Relaxed structures: Ir2Si

The amount of Cu in Ir2Si was varied, by putting it in place of one Si atom in cells of 24 and 12 atoms. In each cell the atoms and the lattice relaxed.

Cu substituting for Si in Ir2Si (Pnma), 12.5% Cu, relaxed in r2SCAN:
24
Lattice="-5.2561 3.9981 0.0037 5.2561 3.9981 -0.0037 0.0053 -3.9981 -7.6627" pbc="T T T"
Ir -1.767 1 -7.169
Ir 3.48 1 -7.114
Si -4.151 1 -6.865
Si 1.059 1 -6.84
Ir -0.154 -0.989 -6.097
Ir -0.154 2.988 -6.097
Ir 2.485 -0.936 -5.438
Ir 2.485 2.935 -5.438
Cu -1.633 1 -4.627
Si 3.682 1 -4.57
Ir 0.851 4.998 -4.43
Ir 0.895 1 -4.329
Ir -0.821 -1.006 -3.234
Ir -0.821 3.005 -3.234
Si -3.64 2.976 -3.102
Si 1.616 3.022 -3.106
Ir -2.503 1 -2.238
Ir 2.743 1 -2.25
Ir 0.139 4.998 -1.569
Ir 0.122 1 -1.537
Si -1.065 3.005 -0.775
Si 4.191 2.992 -0.779
Ir -3.488 2.988 -0.556
Ir 1.768 3.009 -0.56

Cu substituting for Si in Ir2Si (Pnma), 12.5% Cu, relaxed in PBEsol:
24
Lattice="-5.2348 3.9936 0.0035 5.2348 3.9936 -0.0035 0.005 -3.9936 -7.6366" pbc="T T T"
Ir -1.763 0.998 -7.141
Ir 3.473 0.998 -7.093
Si -4.156 0.998 -6.847
Si 1.045 0.998 -6.825
Ir -0.156 -0.984 -6.062
Ir -0.156 2.981 -6.062
Ir 2.473 -0.937 -5.427
Ir 2.473 2.934 -5.427
Cu -1.633 0.998 -4.61
Si 3.657 0.998 -4.555
Ir 0.849 4.992 -4.412
Ir 0.89 0.998 -4.314
Ir -0.822 -1.002 -3.23
Ir -0.822 2.998 -3.23
Si -3.617 2.971 -3.088
Si 1.618 3.019 -3.092
Ir -2.487 0.998 -2.222
Ir 2.736 0.998 -2.23
Ir 0.141 4.992 -1.578
Ir 0.126 0.998 -1.548
Si -1.047 3.003 -0.77
Si 4.188 2.988 -0.774
Ir -3.475 2.985 -0.551
Ir 1.76 3.006 -0.554

Cu substituting for Si in Ir2Si (Pnma), 12.5% Cu, relaxed in r2SCAN+SOC:
24
Lattice="-5.2519 4.0016 0.0031 5.2519 4.0016 -0.0031 0.0045 -4.0016 -7.6649" pbc="T T T"
Ir -1.769 1 -7.174
Ir 3.474 1 -7.115
Si -4.153 1 -6.869
Si 1.054 1 -6.844
Ir -0.15 -0.989 -6.102
Ir -0.15 2.99 -6.102
Ir 2.484 -0.937 -5.435
Ir 2.484 2.937 -5.435
Cu -1.629 1 -4.629
Si 3.677 1 -4.571
Ir 0.849 5.002 -4.43
Ir 0.892 1 -4.329
Ir -0.82 -1.009 -3.235
Ir -0.82 3.01 -3.235
Si -3.635 2.978 -3.103
Si 1.617 3.024 -3.106
Ir 2.738 1 -2.25
Ir -2.504 1 -2.241
Ir 0.138 5.002 -1.567
Ir 0.119 1 -1.537
Si -1.061 3.007 -0.774
Si 4.191 2.995 -0.778
Ir -3.485 2.991 -0.558
Ir 1.766 3.011 -0.562

Cu substituting for Si in Ir2Si (Pnma), 12.5% Cu, relaxed in HSE06:
24
Lattice="-5.2239 3.9797 0.0006 5.2239 3.9797 -0.0006 0.0007 -3.9797 -7.6536" pbc="T T T"
Ir -1.752 0.995 -7.168
Ir 3.463 0.995 -7.106
Si -4.133 0.995 -6.859
Si 1.045 0.995 -6.825
Ir -0.165 -0.986 -6.08
Ir -0.165 2.976 -6.08
Ir 2.458 -0.93 -5.445
Ir 2.458 2.92 -5.445
Cu -1.625 0.995 -4.623
Si 3.649 0.995 -4.564
Ir 0.846 4.975 -4.426
Ir 0.906 0.995 -4.326
Ir -0.822 -1.01 -3.223
Ir -0.822 3 -3.223
Si -3.615 2.963 -3.102
Si 1.608 3.007 -3.103
Ir -2.486 0.995 -2.229
Ir 2.731 0.995 -2.235
Ir 0.143 4.975 -1.573
Ir 0.127 0.995 -1.546
Si -1.057 2.99 -0.776
Si 4.167 2.979 -0.776
Ir -3.475 2.974 -0.555
Ir 1.749 2.996 -0.556

Cu substituting for Si in Ir2Si (Pnma), 25% Cu, relaxed in r2SCAN:
12
Lattice="0 -4.0087 0 -5.253 0 -0.0037 -0.0054 0 -7.6361" pbc="T T T"
Ir -1.786 -3.007 -7.163
Si -4.187 -3.007 -6.788
Ir -0.211 -1.002 -6.055
Ir -2.822 -1.002 -5.48
Cu -1.614 -3.007 -4.593
Ir -4.353 -3.007 -4.323
Ir -0.81 -1.002 -3.202
Si -3.564 -1.002 -3.139
Ir -2.515 -3.007 -2.199
Ir -5.123 -3.007 -1.568
Si -1.051 -1.002 -0.774
Ir -3.513 -1.002 -0.555

Cu substituting for Si in Ir2Si (Pnma), 25% Cu, relaxed in PBEsol:
12
Lattice="0 -4.0026 0 -5.2343 0 -0.0043 -0.0063 0 -7.6088" pbc="T T T"
Ir -1.779 -3.002 -7.134
Si -4.191 -3.002 -6.779
Ir -0.208 -1.001 -6.018
Ir -2.809 -1.001 -5.46
Cu -1.616 -3.002 -4.575
Ir -4.339 -3.002 -4.311
Ir -0.811 -1.001 -3.2
Si -3.552 -1.001 -3.119
Ir -2.499 -3.002 -2.186
Ir -5.102 -3.002 -1.579
Si -1.036 -1.001 -0.767
Ir -3.501 -1.001 -0.55

Cu substituting for Si in Ir2Si (Pnma), 25% Cu, relaxed in r2SCAN+SOC:
12
Lattice="0 -4.0078 0 -5.2522 0 -0.0059 -0.0085 0 -7.6443" pbc="T T T"
Ir -1.792 -3.006 -7.173
Si -4.194 -3.006 -6.799
Ir -0.21 -1.002 -6.06
Ir -2.824 -1.002 -5.487
Cu -1.615 -3.006 -4.6
Ir -4.354 -3.006 -4.329
Ir -0.809 -1.002 -3.206
Si -3.56 -1.002 -3.144
Ir -2.517 -3.006 -2.204
Ir -5.124 -3.006 -1.57
Si -1.05 -1.002 -0.773
Ir -3.515 -1.002 -0.557

Cu substituting for Si in Ir2Si (Pnma), 25% Cu, relaxed in HSE06:
12
Lattice="0 -3.9997 0 -5.2246 0 -0.0006 -0.0009 0 -7.6132" pbc="T T T"
Ir -1.765 -3 -7.158
Si -4.159 -3 -6.759
Ir -0.216 -1 -6.031
Ir -2.812 -1 -5.474
Cu -1.591 -3 -4.583
Ir -4.309 -3 -4.296
Ir -0.823 -1 -3.179
Si -3.539 -1 -3.135
Ir -2.503 -3 -2.177
Ir -5.092 -3 -1.578
Si -1.038 -1 -0.766
Ir -3.506 -1 -0.548
